Sm2Co7AsP3 (Pmn21)

The starting structure is that of Ca2Ni7P4 (Pmn21), with Ca replaced by Sm, Ni replaced by Co, and the P on one of its sites replaced by As.

Method
VASP relaxed the atoms and the lattice in PBE, with PBE PAW potentials (P, Co, As, Sm_3), a 520 eV cutoff, Gaussian smearing of 0.1 eV and 7×3×3 k-points along the computed cell's own vectors. The spins are collinear and spin–orbit coupling is left out, so no moment has an orbital part. An atom's moment is the part within a sphere round it, so the atoms' moments needn't add up to the cell's.

Computing times, on virtual CPUs of a shared Intel Xeon server
Method | k-points | Work | Runs | Total CPU time
PBE (VASP) | 7×3×3 | 1 cell of 26 atoms, relaxed | 4 | 6.6 h
A total includes any relaxation, mostly from another method's geometry, and further runs for band edges, spin states, other properties or references, whose cells and meshes can differ.

The 4f electrons of Sm are frozen in the core, as in Sm³⁺, so no computed moment includes theirs. By Hund's rules the free ion has 0.71 μB, from spin and orbit together, and a crystal's field can lower that. The PBE formation energy is against the pure elements, each relaxed by the same method, and has no fitted corrections. In a test on known compounds, such values lay typically 0.05 eV per atom from measured enthalpies, and over 0.18 in one case of ten. It doesn't show whether the crystal is stable against other compounds.

Results
Net spin moment of the 26-atom cell, without the 4f electrons of Sm: PBE gives 1.81 μB
Formation energy: PBE gives −0.763 eV/atom
Volume: PBE gives 13.62 Å³ per atom

In PBE the state given has parallel spins, and no gap or one of under 0.1 eV. Its spins started with sizes of 2.5 μB on Co. The crystal was first relaxed from a start with parallel spins, and two other patterns of signs were then tried at that geometry. Both ended with much the same moments as the first. An order that wasn't tried may lie lower. The relaxation kept the symmetry of the atoms and their starting spins. Any distortions of under 0.02 Å were then averaged out.

Structure
The crystal is orthorhombic, Pmn21 (No. 31), with a = 3.718 Å, b = 9.195 Å, c = 10.356 Å. These and the sites are of the conventional cell, and the computed one has 26 atoms.

Element | Site | Position | Spin moment in PBE, without the 4f electrons of Sm (μB)
P | 2a | 0, 0.1791, 0.8952 | 0.00
P | 2a | 0, 0.8454, 0.0876 | 0.00
P | 2a | 0, 0.8172, 0.7092 | 0.00
Co | 2a | 0, 0.0634, 0.7011 | −0.03
Co | 2a | 0, 0.7359, 0.5069 | 0.21
Co | 2a | 0, 0.0944, 0.0972 | 0.01
Co | 2a | 0, 0.7553, 0.2752 | 0.20
Co | 2a | 0, 0.3057, 0.6130 | 0.24
Co | 2a | 0, 0.6911, 0.9146 | 0.13
Co | 2a | 0, 0.4072, 0.8619 | 0.24
As | 2a | 0, 0.4754, 0.4535 | −0.01
Sm | 2a | 0, 0.0616, 0.3954 | −0.01
Sm | 2a | 0, 0.4392, 0.1731 | −0.02